Relaxed structures: Ru2CuAl3

Films of Ru2CuAl3 with (100) faces were cut to different thicknesses. Each has the bulk's composition, and bare surfaces. Indices refer to the conventional cell of the ordered crystal (P4/nmm). On the cubic axes of the simpler crystal in which Cu and Ru aren't told apart, (100) is of the type {110}. The in-plane lattice was held at the bulk's, and all atoms relaxed.

Ru2CuAl3 (P4/nmm), relaxed in r2SCAN+SOC:
{"group": "P4/nmm", "origin": 2, "cell": {"a": 4.24, "c": 8.761}, "sites": [["Al", "2b", 0.25, 0.75, 0.5], ["Al", "4f", 0.25, 0.75, 0.1603], ["Cu", "2c", 0.25, 0.25, 0.3329], ["Ru", "2c", 0.25, 0.25, 0.0018], ["Ru", "2c", 0.25, 0.25, 0.6617]]}

The (100) surface of Ru2CuAl3 (P4/nmm), 4.2 Å film, relaxed in r2SCAN:
12
Lattice="4.2394 0 0 0 8.7598 0 0 0 15.1162" pbc="T T F"
Al 2.12 4.557 6.247
Al 2.12 1.282 6.444
Cu 0 2.905 6.481
Al 2.12 7.274 6.525
Ru 0 8.751 6.496
Ru 0 5.663 6.912
Ru 2.12 3.097 8.205
Ru 2.12 0.009 8.621
Al 0 1.486 8.592
Cu 2.12 5.855 8.635
Al 0 7.478 8.672
Al 0 4.203 8.869

The (100) surface of Ru2CuAl3 (P4/nmm), 4.2 Å film, relaxed in PBEsol:
12
Lattice="4.2325 0 0 0 8.7417 0 0 0 15.1162" pbc="T T F"
Al 2.116 4.519 6.283
Al 2.116 1.292 6.416
Ru 0 0 6.513
Cu 0 2.904 6.515
Al 2.116 7.271 6.48
Ru 0 5.7 6.876
Ru 2.116 3.042 8.24
Ru 2.116 0 8.603
Al 0 1.471 8.636
Cu 2.116 5.838 8.601
Al 0 7.45 8.7
Al 0 4.223 8.833

The (100) surface of Ru2CuAl3 (P4/nmm), 4.2 Å film, relaxed in r2SCAN+SOC:
12
Lattice="4.2396 0 0 0 8.7611 0 0 0 15.1162" pbc="T T F"
Al 2.12 4.556 6.248
Al 2.12 1.283 6.443
Cu 0 2.906 6.482
Al 2.12 7.275 6.523
Ru 0 8.752 6.496
Ru 0 5.665 6.91
Ru 2.12 3.096 8.207
Ru 2.12 0.009 8.621
Al 0 1.486 8.593
Cu 2.12 5.856 8.635
Al 0 7.478 8.673
Al 0 4.205 8.868

The (100) surface of Ru2CuAl3 (P4/nmm), 6.3 Å film, relaxed in r2SCAN:
18
Lattice="4.2394 0 0 0 8.7598 0 0 0 17.2325" pbc="T T F"
Al 2.12 7.313 6.444
Ru 0 0.017 6.517
Al 2.12 1.407 6.54
Al 2.12 4.419 6.451
Cu 0 2.928 6.601
Ru 0 5.792 6.576
Al 0 1.389 8.616
Ru 2.12 2.975 8.616
Al 0 4.44 8.616
Cu 2.12 5.843 8.616
Al 0 7.319 8.616
Ru 2.12 8.711 8.616
Cu 0 2.928 10.632
Ru 0 0.017 10.715
Al 2.12 1.407 10.692
Ru 0 5.792 10.656
Al 2.12 4.419 10.782
Al 2.12 7.313 10.788

The (100) surface of Ru2CuAl3 (P4/nmm), 6.3 Å film, relaxed in PBEsol:
18
Lattice="4.2325 0 0 0 8.7417 0 0 0 17.2325" pbc="T T F"
Al 2.116 4.411 6.442
Al 2.116 7.297 6.434
Ru 0 0.013 6.533
Al 2.116 1.403 6.533
Cu 0 2.924 6.601
Ru 0 5.783 6.582
Al 0 1.396 8.616
Ru 2.116 2.97 8.616
Al 0 4.426 8.616
Cu 2.116 5.827 8.616
Al 0 7.299 8.616
Ru 2.116 8.694 8.616
Cu 0 2.924 10.632
Ru 0 0.013 10.7
Al 2.116 1.403 10.699
Ru 0 5.783 10.651
Al 2.116 4.411 10.791
Al 2.116 7.297 10.799

The (100) surface of Ru2CuAl3 (P4/nmm), 6.3 Å film, relaxed in r2SCAN+SOC:
18
Lattice="4.2396 0 0 0 8.7611 0 0 0 17.2325" pbc="T T F"
Al 2.12 7.314 6.444
Ru 0 0.017 6.517
Al 2.12 1.407 6.54
Al 2.12 4.42 6.45
Cu 0 2.929 6.601
Ru 0 5.793 6.576
Al 0 1.389 8.616
Ru 2.12 2.975 8.616
Al 0 4.44 8.616
Cu 2.12 5.844 8.616
Al 0 7.321 8.616
Ru 2.12 8.713 8.616
Cu 0 2.929 10.632
Ru 0 0.017 10.716
Al 2.12 1.407 10.693
Ru 0 5.793 10.657
Al 2.12 4.42 10.782
Al 2.12 7.314 10.789

The (100) surface of Ru2CuAl3 (P4/nmm), 8.5 Å film, relaxed in r2SCAN:
24
Lattice="4.2394 0 0 0 8.7598 0 0 0 19.3487" pbc="T T F"
Ru 0 0.024 6.483
Al 2.12 1.416 6.518
Al 2.12 4.411 6.473
Al 2.12 7.312 6.46
Cu 0 2.925 6.568
Ru 0 5.79 6.613
Al 0 1.393 8.578
Al 0 4.384 8.602
Al 0 7.36 8.585
Ru 2.12 8.741 8.635
Ru 2.12 2.962 8.655
Cu 2.12 5.845 8.653
Ru 0 0.019 10.714
Cu 0 2.914 10.696
Al 2.12 4.375 10.747
Ru 0 5.798 10.694
Al 2.12 1.4 10.763
Al 2.12 7.367 10.77
Ru 2.12 2.969 12.736
Cu 2.12 5.835 12.781
Al 0 7.344 12.83
Al 0 1.448 12.889
Al 0 4.349 12.876
Ru 2.12 8.736 12.866

The (100) surface of Ru2CuAl3 (P4/nmm), 8.5 Å film, relaxed in PBEsol:
24
Lattice="4.2325 0 0 0 8.7417 0 0 0 19.3487" pbc="T T F"
Al 2.116 4.417 6.434
Al 2.116 7.286 6.435
Ru 0 0.008 6.515
Al 2.116 1.4 6.491
Cu 0 2.926 6.584
Ru 0 5.784 6.636
Al 0 1.397 8.597
Ru 2.116 2.961 8.604
Al 0 4.39 8.634
Cu 2.116 5.831 8.647
Al 0 7.327 8.625
Ru 2.116 8.719 8.629
Ru 0 0.023 10.72
Al 2.116 1.415 10.724
Cu 0 2.911 10.702
Al 2.116 4.352 10.714
Ru 0 5.781 10.745
Al 2.116 7.345 10.752
Ru 2.116 2.958 12.713
Cu 2.116 5.815 12.764
Ru 2.116 8.734 12.834
Al 0 1.455 12.914
Al 0 4.325 12.915
Al 0 7.342 12.858

The (100) surface of Ru2CuAl3 (P4/nmm), 8.5 Å film, relaxed in r2SCAN+SOC:
24
Lattice="4.2396 0 0 0 8.7611 0 0 0 19.3487" pbc="T T F"
Ru 0 0.024 6.482
Al 2.12 1.416 6.518
Al 2.12 4.411 6.472
Al 2.12 7.313 6.461
Cu 0 2.926 6.567
Ru 0 5.791 6.612
Al 0 1.394 8.579
Al 0 4.384 8.602
Al 0 7.361 8.585
Ru 2.12 8.742 8.635
Ru 2.12 2.962 8.655
Cu 2.12 5.846 8.652
Ru 0 0.019 10.714
Cu 0 2.915 10.697
Al 2.12 4.377 10.746
Ru 0 5.799 10.694
Al 2.12 1.4 10.763
Al 2.12 7.367 10.77
Ru 2.12 2.97 12.737
Cu 2.12 5.835 12.782
Al 0 7.345 12.831
Al 0 1.448 12.888
Al 0 4.35 12.877
Ru 2.12 8.737 12.866

The (100) surface of Ru2CuAl3 (P4/nmm), 10.6 Å film, relaxed in r2SCAN:
30
Lattice="4.2394 0 0 0 8.7598 0 0 0 21.4649" pbc="T T F"
Al 2.12 7.314 6.436
Ru 0 0.037 6.485
Al 2.12 1.421 6.515
Al 2.12 4.411 6.476
Cu 0 2.93 6.585
Ru 0 5.787 6.618
Al 0 1.391 8.592
Al 0 4.39 8.62
Cu 2.12 5.845 8.635
Al 0 7.357 8.573
Ru 2.12 8.732 8.615
Ru 2.12 2.961 8.683
Al 2.12 1.375 10.732
Cu 0 2.908 10.732
Al 2.12 4.404 10.732
Ru 0 5.803 10.732
Al 2.12 7.354 10.732
Ru 0 8.751 10.732
Ru 2.12 2.961 12.782
Al 0 4.39 12.845
Cu 2.12 5.845 12.83
Al 0 1.391 12.873
Al 0 7.357 12.892
Ru 2.12 8.732 12.85
Ru 0 5.787 14.847
Al 2.12 1.421 14.95
Cu 0 2.93 14.88
Ru 0 0.037 14.98
Al 2.12 4.411 14.989
Al 2.12 7.314 15.029

The (100) surface of Ru2CuAl3 (P4/nmm), 10.6 Å film, relaxed in PBEsol:
30
Lattice="4.2325 0 0 0 8.7417 0 0 0 21.4649" pbc="T T F"
Al 2.116 7.297 6.424
Ru 0 0.033 6.508
Al 2.116 1.415 6.504
Al 2.116 4.406 6.463
Cu 0 2.925 6.591
Ru 0 5.779 6.631
Al 0 1.396 8.603
Al 0 4.379 8.628
Cu 2.116 5.83 8.633
Al 0 7.336 8.588
Ru 2.116 8.716 8.62
Ru 2.116 2.955 8.673
Al 2.116 1.381 10.732
Cu 0 2.905 10.732
Al 2.116 4.391 10.732
Ru 0 5.793 10.732
Al 2.116 7.333 10.732
Ru 0 8.733 10.732
Ru 2.116 2.955 12.792
Al 0 4.379 12.837
Cu 2.116 5.83 12.832
Ru 2.116 8.716 12.845
Al 0 1.396 12.862
Al 0 7.336 12.877
Ru 0 5.779 14.833
Cu 0 2.925 14.874
Ru 0 0.033 14.957
Al 2.116 1.415 14.961
Al 2.116 4.406 15.002
Al 2.116 7.297 15.04

The (100) surface of Ru2CuAl3 (P4/nmm), 10.6 Å film, relaxed in r2SCAN+SOC:
30
Lattice="4.2396 0 0 0 8.7611 0 0 0 21.4649" pbc="T T F"
Al 2.12 7.315 6.436
Ru 0 0.036 6.485
Al 2.12 1.422 6.515
Al 2.12 4.411 6.475
Cu 0 2.931 6.585
Ru 0 5.789 6.617
Al 0 1.392 8.592
Al 0 4.39 8.619
Cu 2.12 5.846 8.635
Al 0 7.357 8.573
Ru 2.12 8.734 8.615
Ru 2.12 2.962 8.682
Al 2.12 1.375 10.732
Cu 0 2.909 10.732
Al 2.12 4.405 10.732
Ru 0 5.804 10.732
Al 2.12 7.354 10.732
Ru 0 8.752 10.732
Ru 2.12 2.962 12.783
Al 0 4.39 12.846
Cu 2.12 5.846 12.83
Al 0 1.392 12.873
Al 0 7.357 12.892
Ru 2.12 8.734 12.85
Ru 0 5.789 14.848
Cu 0 2.931 14.88
Ru 0 0.036 14.98
Al 2.12 1.422 14.95
Al 2.12 4.411 14.99
Al 2.12 7.315 15.029
